Mg4GeSiO8 (C2/m)

This crystal was built from Mg4SnSiO8 (C2/m; itself made from Mg2SnO4 by substitution) by replacing Sn by Ge.

Method
VASP relaxed the cell in PBE, with PBE PAW potentials (O, Mg, Si, Ge_d), a 520 eV cutoff, Gaussian smearing of 0.02 eV. That geometry also served for the hybrid HSE06@PBE (GPAW). A copy was also relaxed with the machine-learned potential MACE-MPA-0.

Computing times, on virtual CPUs of a shared server
Method | k-points | One run
PBE (VASP) | 5×5×5 | not given
r2SCAN (VASP) | 5×5×5 | not given
HSE06@PBE (GPAW) | 3×3×3 | 5.5 min on 4 CPUs
MACE-MPA-0 | n/a | under 1 s on 1 CPU
One run is the wall time to compute the 14-atom cell from scratch, at fixed geometry with those k-points, plus any analysis of its bands, orbitals and charges, which differs between methods.

Properties
Property | Method and value
Band gap (eV) | PBE gives 3.20, HSE06@PBE gives 4.92
Formation energy (eV/atom) | PBE gives −2.498, MACE-MPA-0 gives −2.627
Volume per atom (Å³) | PBE gives 10.30, MACE-MPA-0 gives 10.35
Mean static permittivity | PBE gives 10.7
Bulk modulus (GPa) | PBE gives 154, MACE-MPA-0 gives 146
Harmonic-mean electron mass (m_e) | PBE gives 0.347

In PBE the gap is indirect; the valence edge is mainly O p; the conduction edge is mainly O s and Ge s.

Stability
At 0 K, PBE finds no imaginary vibration at the zone centre.

Structure
data_Mg4GeSiO8
_symmetry_space_group_name_H-M 'C2/m'
_symmetry_Int_Tables_number 12
_cell_length_a 10.211
_cell_length_b 5.893
_cell_length_c 5.843
_cell_angle_alpha 90
_cell_angle_beta 124.9
_cell_angle_gamma 90
loop_
_atom_site_label
_atom_site_fract_x
_atom_site_fract_y
_atom_site_fract_z
O1 0.4999 0.2189 0.2391
O2 0.7111 0 0.2214
O3 0.279 0 0.2945
Mg1 0.8591 0 0.1089
Mg2 0.25 0.25 0.5
Si1 0 0.5 0
Ge1 0 0.5 0.5